Computed properties of BaSc2ZrO6 (P21/c)

BaSc2ZrO6 was derived from SrSc2ZrO6 (P21/c; itself made from LaLuO3 by substitution) by replacing Sr by Ba.

We optimised the atoms and lattice with plane-wave PBEsol in VASP, keeping the symmetry. We then ran the hybrid HSE06 (VASP) on the result.

Computing times, on virtual CPUs of a shared server
Method | k-points | One run
PBEsol (VASP) | 2×4×4 | 4.8 min on 2 CPUs
HSE06 (VASP) | 1×2×2 | 4.2 min on 8 CPUs
One run is the wall time to compute the 20-atom cell from scratch, at fixed geometry with those k-points, plus any analysis of its bands, orbitals and charges, which differs between methods.

A machine-learned potential finds that this structure, once disturbed, distorts and gains at least 9 meV per atom.

The crystal is monoclinic (P21/c). Its primitive cell in extended XYZ format, in Å:
20
Lattice="10.6795 0 -0.3978 0 5.2127 0 -0.3555 0 5.454" pbc="T T T"
O 1.189 2.886 2.356
O 1.011 4.933 5.083
O 9.135 2.326 2.7
O 4.286 3.686 1.296
O 6.216 1.079 1.033
O 4.108 4.133 4.023
O 3.498 0.948 1.785
O 9.313 0.28 -0.027
O 6.038 1.527 3.76
O 7.003 3.555 0.544
O 3.321 1.658 4.512
O 6.826 4.264 3.271
Sc 7.148 0.051 5.059
Sc 2.999 2.657 2.725
Sc 3.176 5.162 -0.002
Sc 7.325 2.556 2.332
Ba -0.178 0 2.727
Ba 0 2.606 0
Zr 5.34 2.606 -0.199
Zr 5.162 0 2.528

At 0 K, the machine-learned potential MACE-MPA-0 finds it unstable, with imaginary vibration at the zone centre (down to 79i cm⁻¹).

Band gap (eV): PBEsol gives 3.22, HSE06 gives 4.70
Formation energy (eV/atom): PBEsol gives −3.277
Volume per atom (Å³): PBEsol gives 15.14

In PBEsol the gap is direct; the valence edge is mainly O p; the conduction edge is mainly Zr d. mBJ in the program VASP has no result, as it failed a test of convergence. The force field rigid-ion Morse has no result, as it relaxes the crystal to another structure.